Orthorhombic AgNiSb from first principles

The starting structure is that of AuTlSb (Pna21), with Au replaced by Ni, and Tl replaced by Ag.

Method
VASP relaxed the atoms and the lattice in PBE, with PBE PAW potentials (Ni_pv, Ag, Sb), a 520 eV cutoff, Gaussian smearing of 0.1 eV and 5×2×4 k-points along the computed cell's own vectors. The spins are collinear and spin–orbit coupling is left out, so no moment has an orbital part. An atom's moment is the part within a sphere round it, so the atoms' moments needn't add up to the cell's.

Computing times, on virtual CPUs of a shared Intel Xeon server
Method | k-points | Work | Runs | Total CPU time
PBE (VASP) | 5×2×4 | 1 cell of 24 atoms, relaxed | 4 | 4.6 h
A total includes any relaxation, mostly from another method's geometry, and further runs for band edges, spin states, other properties or references, whose cells and meshes can differ.

The atoms moved far, or the cell changed much in shape, as it relaxed. So its bonds may not be those of the starting structure. The PBE formation energy is against the pure elements, each relaxed by the same method, and has no fitted corrections. In a test on known compounds, such values lay typically 0.05 eV per atom from measured enthalpies, and over 0.18 in one case of ten.

Structure
The crystal is orthorhombic, Pna21 (No. 33), with a = 5.099 Å, b = 11.956 Å, c = 7.229 Å. These and the sites are of the conventional cell, and the computed one has 24 atoms.

Element | Site | Position | Spin moment in PBE (μB)
Ni | 4a | 0.0508, 0.4025, 0.4283 | 0.00
Ni | 4a | 0.3349, 0.1055, 0.1053 | 0.00
Ag | 4a | 0.0509, 0.9861, 0.3774 | 0.00
Ag | 4a | 0.0162, 0.1896, 0.5638 | 0.00
Sb | 4a | 0.0386, 0.5922, 0.2656 | 0.00
Sb | 4a | 0.3321, 0.3246, 0.1609 | 0.00

Results
Property | Method and value
Net spin moment of the 24-atom cell | PBE gives 0.00 μB
Formation energy | PBE gives 0.038 eV/atom
Volume | PBE gives 18.36 Å³ per atom

In PBE the state given has no atom with a moment of 0.1 μB or more, and no gap or one of under 0.1 eV. Its spins started with sizes of 1.5 μB on Ni. The crystal was first relaxed from a start with parallel spins, and two other patterns of signs were then tried at that geometry. Both ended with much the same moments as the first. An order that wasn't tried may lie lower. The relaxation kept the symmetry of the atoms and their starting spins. Any distortions of under 0.02 Å were then averaged out.

As the formation energy is positive, the crystal is unstable against its elements in this method.